Computed properties of Ta2W2S7Te (P3m1)

The starting structure is that of WS2 (P6_3/mmc), with 1/8 of the S replaced by Te and 1/2 of the W replaced by Ta in one ordered arrangement.

How was it computed?
The geometry is from r2SCAN+D3(BJ) (VASP, 450 eV cutoff) under symmetry constraints. Single-point runs followed with the hybrid HSE06+D3(BJ) (VASP).

Computing times, on virtual CPUs of a shared AMD EPYC server
Method | k-points | One run
r2SCAN+D3(BJ) (VASP) | 11×11×1 | not given
r2SCAN+D3(BJ) (GPAW) | 11×11×1 | 3.4 min on 8 CPUs
r2SCAN (VASP) | 11×11×1 | not given
HSE06+D3(BJ) (VASP) | 10×10×1 | not given
One run is the wall time to compute the 12-atom cell from scratch, at fixed geometry with those k-points, plus any analysis of its bands, orbitals and charges, which differs between methods. HSE06+D3(BJ) (VASP) takes its exact exchange from every second k-point along each axis.

The formation energy's elemental references include the S8 molecule. HSE06+D3(BJ) tends to make a metal's bands too wide and its moments too large, so a GGA is often nearer to measurement. The density of states is a broadened average over interpolated bands, and can be 20% or more from the value at the Fermi level itself.

What does the calculation predict?
Property | Method and value
Formation energy (eV/atom) | r2SCAN+D3(BJ) gives −0.975
Volume per atom (Å³) | r2SCAN+D3(BJ) gives 19.56
Density of states within 0.4 eV of E_F (states/eV per atom) | r2SCAN+D3(BJ) gives 0.34, HSE06+D3(BJ) gives 0.28

It has no band gap in r2SCAN+D3(BJ), and the states at the Fermi level are mainly Ta d and S p. It has none in HSE06+D3(BJ) either.

Where are the atoms?
The crystal is trigonal (P3m1). Its primitive cell in extended XYZ format, in Å:
12
Lattice="3.2885 0 0 -1.6443 2.848 0 0 0 25.0573" pbc="T T T"
S 1.644 0.949 7.909
S 1.644 0.949 11.031
S 0 0 4.893
S 1.644 0.949 20.228
S 0 0 14.071
S 1.644 0.949 23.273
S 0 0 17.193
Te 0 0 1.484
Ta 0 0 9.472
Ta 1.644 0.949 15.628
W 1.644 0.949 3.411
W 0 0 21.751